RhCo (Imma)

RhCo was modelled from RhCo (R-3m; itself made from Co by substitution) by rearranging the Co and Rh atoms into a pattern of space group Imma.

Method
Structure relaxed by PBE in the program VASP. Relaxed separately: the machine-learned potential SevenNet-l3i5.

Computing times, on virtual CPUs of a shared server
Method | k-points | One run
PBE (VASP) | 8×8×8 | 2.4 min on 6 CPUs
SevenNet-l3i5 | n/a | under 1 s on 1 CPU
One run is the wall time to compute the 8-atom cell from scratch, at fixed geometry with those k-points, plus any analysis of its bands, orbitals and charges, which differs between methods.

Bulk RhCo (Imma order) was computed with parallel spins. At its relaxed geometry under PBE, one antiparallel start ends about 35 meV per magnetic atom higher, and no other order was tried.

Structure
The crystal is orthorhombic (Imma). Its primitive cell in JSON:
{"lattice_angstrom": [[2.654, -4.2769, 1.4817], [-2.5929, -4.2863, 1.4597], [0.0437, -4.2502, -3.0765]], "species": ["Co", "Co", "Co", "Co", "Rh", "Rh", "Rh", "Rh"], "fractional": [[0.5, 0.0, 0.0], [0.5, 0.5, 0.5], [0.0, 0.0, 0.5], [0.0, 0.0, 0.0], [0.0, 0.5, 0.0], [0.0, 0.5, 0.5], [0.5, 0.0, 0.5], [0.5, 0.5, 0.0]]}

Stability
At 0 K, SevenNet-l3i5 finds it unstable, with imaginary vibration at the zone centre (down to 76i cm⁻¹). In PBE another ordering, of space group Fd-3m, lies 8 meV/atom lower.

Properties
Property | Method and value
Formation energy (eV/atom) | PBE gives 0.076, SevenNet-l3i5 gives 0.100
Spin moment per atom (μB) | PBE gives 1.11
Volume per atom (Å³) | PBE gives 12.74, SevenNet-l3i5 gives 12.49
Bulk modulus (GPa) | SevenNet-l3i5 gives 182

It has no band gap in PBE, and the states at the Fermi level are mainly Co d and Rh d. Local-orbital PBE in the program CP2K has no result, as it didn't converge within the allowed steps.

Experiment
A sample of this composition has been made, with a cell that fits Fm-3m (Koester and Horn, 1952).